HfSi3CGe3 (Pmm2)

This crystal was built from SnSi3CGe3 (Pmm2; itself made from SiGe by substitution) by replacing Sn by Hf.

How was it computed?
PBEsol: plane-wave DFT (VASP), gave the structure
PET-OMAD-S: machine-learned potential, relaxed for itself

Computing times, on virtual CPUs of a shared server
Method | k-points | One run
PBEsol (VASP) | 9×5×7 | 4.4 min on 1 CPU
r2SCAN (VASP) | 9×5×7 | 4 min on 2 CPUs
PET-OMAD-S | n/a | under 1 s on 1 CPU
One run is the wall time to compute the 8-atom cell from scratch, at fixed geometry with those k-points, plus any analysis of its bands, orbitals and charges, which differs between methods.

A machine-learned potential finds that this structure, once disturbed, distorts and gains at least 16 meV per atom. The formation energy's elemental references include diamond-cubic C.

Where are the atoms?
data_HfSi3CGe3
_symmetry_space_group_name_H-M 'Pmm2'
_symmetry_Int_Tables_number 25
_cell_length_a 3.864
_cell_length_b 7.174
_cell_length_c 5.566
_cell_angle_alpha 90
_cell_angle_beta 90
_cell_angle_gamma 90
loop_
_atom_site_label
_atom_site_fract_x
_atom_site_fract_y
_atom_site_fract_z
C1 0.5 0.5 0.2879
Si1 0 0 0.9756
Si2 0.5 0.2792 0.4715
Ge1 0.5 0 0.2282
Ge2 0 0.2771 0.7285
Hf1 0 0.5 0.1084

Hf has 2 C at 2.18 and 2 Ge at 2.65 Å.

What does the calculation predict?
Property | Method and value
Formation energy (eV/atom) | PBEsol gives 0.101, PET-OMAD-S gives 0.086
Volume per atom (Å³) | PBEsol gives 19.29, PET-OMAD-S gives 19.35

It has no band gap in PBEsol. The tight-binding model GFN1-xTB has no result, as it failed a test of convergence.

What is known of its stability?
At 0 K, PET-OMAD-S finds it unstable against strain. In PBEsol it is unstable against its elements.